Relaxed structures: ScBa2Cu3O7

Hydrostatic pressure was applied to ScBa2Cu3O7. The atoms and the lattice relaxed at each pressure.

ScBa2Cu3O7 (Pmmm), at 2 GPa, relaxed in PBEsol:
{"group": "Pmmm", "cell": {"a": 3.708, "b": 3.806, "c": 11.323}, "sites": [["Ba", "2t", 0.5, 0.5, 0.1842], ["Cu", "1a", 0, 0, 0], ["Cu", "2q", 0, 0, 0.3588], ["O", "1e", 0, 0.5, 0], ["O", "2q", 0, 0, 0.164], ["O", "2r", 0, 0.5, 0.3854], ["O", "2s", 0.5, 0, 0.3867], ["Sc", "1h", 0.5, 0.5, 0.5]]}

ScBa2Cu3O7 (Pmmm), at 4 GPa, relaxed in PBEsol:
{"group": "Pmmm", "cell": {"a": 3.696, "b": 3.795, "c": 11.234}, "sites": [["Ba", "2t", 0.5, 0.5, 0.1843], ["Cu", "1a", 0, 0, 0], ["Cu", "2q", 0, 0, 0.3585], ["O", "1e", 0, 0.5, 0], ["O", "2q", 0, 0, 0.1648], ["O", "2r", 0, 0.5, 0.385], ["O", "2s", 0.5, 0, 0.3863], ["Sc", "1h", 0.5, 0.5, 0.5]]}

ScBa2Cu3O7 (Pmmm), at 8 GPa, relaxed in PBEsol:
{"group": "Pmmm", "cell": {"a": 3.673, "b": 3.775, "c": 11.082}, "sites": [["Ba", "2t", 0.5, 0.5, 0.1844], ["Cu", "1a", 0, 0, 0], ["Cu", "2q", 0, 0, 0.3583], ["O", "1e", 0, 0.5, 0], ["O", "2q", 0, 0, 0.1662], ["O", "2r", 0, 0.5, 0.3843], ["O", "2s", 0.5, 0, 0.3857], ["Sc", "1h", 0.5, 0.5, 0.5]]}
